Sr4CoVO8 (Pmmn)

The starting structure is that of Sr2CoO4 (Pmmn), with the Co on one of its sites replaced by V.

Method
VASP relaxed the atoms and the lattice in PBE+U, with PBE PAW potentials (O, V_pv, Co, Sr_sv), a 520 eV cutoff, Gaussian smearing of 0.05 eV, U = 3.25 eV on V d, U = 3.32 eV on Co d and 6×2×3 k-points along the computed cell's own vectors. r2SCAN was run once at that geometry, with no U, from the same starting spins. The spins are collinear and spin–orbit coupling is left out, so no moment has an orbital part. An atom's moment is the part within a sphere round it, so the atoms' moments needn't add up to the cell's. In a test, such moments on V to Ni lay typically 0.2 to 0.4 μB from measured ordered moments. In a test, a search of spin orders like the one below ended with antiparallel spins for three in four known antiferromagnets, and with parallel ones for seven in eight ferromagnets.

Computing times, on virtual CPUs of a shared Intel Xeon server
Method | k-points | Work | Runs | Total CPU time
PBE+U (VASP) | 6×2×3 | 1 cell of 28 atoms, relaxed | 12 | 17 h
r2SCAN (VASP) | 6×2×3 | 1 cell of 28 atoms, fixed geometry | 1 | 98 min
A total includes any relaxation, mostly from another method's geometry, and further runs for band edges, spin states, other properties or references, whose cells and meshes can differ.

In a metal, r2SCAN tends to overstate moments. The PBE+U formation energy is against the pure elements, each relaxed by the same method but with no U on V or Co. It includes the fitted corrections of Wang et al. (2021) that the Materials Project uses: −0.687 eV for each O, −1.700 eV for each V and −1.638 eV for each Co. In a test on known compounds, such values lay typically 0.05 eV per atom from measured enthalpies, and over 0.18 in one case of ten. It doesn't show whether the crystal is stable against other compounds.

Results
Net spin moment of the 28-atom cell: PBE+U gives 4.64 μB, r2SCAN gives 6.00 μB
Formation energy: PBE+U gives −2.719 eV/atom
Volume: PBE+U gives 13.61 Å³ per atom

In PBE+U the state given has parallel spins, and no gap or one of under 0.1 eV. Its spins started with sizes of 3 μB on V and 4 μB on Co. The crystal was first relaxed from a start with parallel spins, and one other pattern of signs was then tried at that geometry. The first state is the one given. The other had antiparallel spins that cancel, and lay 108 meV per atom of Co above it. An order that wasn't tried may lie lower. The same was done from low starting moments on Co, which ended 4 meV per atom higher, with no moment on Co. The relaxation kept the symmetry of the atoms and their starting spins. Any distortions of under 0.02 Å were then averaged out. r2SCAN reached another spin state than PBE+U did.

Structure
The crystal is orthorhombic (Pmmn). Its 28-atom cell in extended XYZ format, in Å:
28
Lattice="3.839 0 0 0 12.489 0 0 0 7.9473" pbc="T T T"
O 1.92 4.261 0.992
O 1.92 4.304 4.966
O 0 10.549 2.981
O 0 10.506 6.956
O 0 1.94 2.981
O 0 1.983 6.956
O 1.92 8.185 4.966
O 1.92 8.228 0.992
O 0 0 1.128
O 0 0 4.835
O 1.92 6.244 3.112
O 1.92 6.244 6.82
O 1.92 0 2.983
O 1.92 0 6.948
O 0 6.244 4.964
O 0 6.244 0.999
V 0 0 2.983
V 1.92 6.244 4.964
Co 0 0 6.953
Co 1.92 6.244 0.994
Sr 1.92 1.777 0.917
Sr 1.92 1.79 5.044
Sr 0 8.034 2.904
Sr 0 8.022 7.03
Sr 0 4.455 2.904
Sr 0 4.467 7.03
Sr 1.92 10.699 5.044
Sr 1.92 10.712 0.917

Spin moments in μB, in the same order of atoms:
PBE+U: −0.03 0.00 0.00 −0.03 0.00 −0.03 0.00 −0.03 0.02 0.02 0.02 0.02 0.00 0.06 0.00 0.06 0.04 0.04 2.23 2.23 0.00 0.00 0.00 0.00 0.00 0.00 0.00 0.00
r2SCAN: 0.05 0.00 0.00 0.05 0.00 0.05 0.00 0.05 0.06 0.06 0.06 0.06 0.00 0.17 0.00 0.17 0.01 0.01 2.55 2.55 0.00 0.00 0.00 0.00 0.00 0.00 0.00 0.00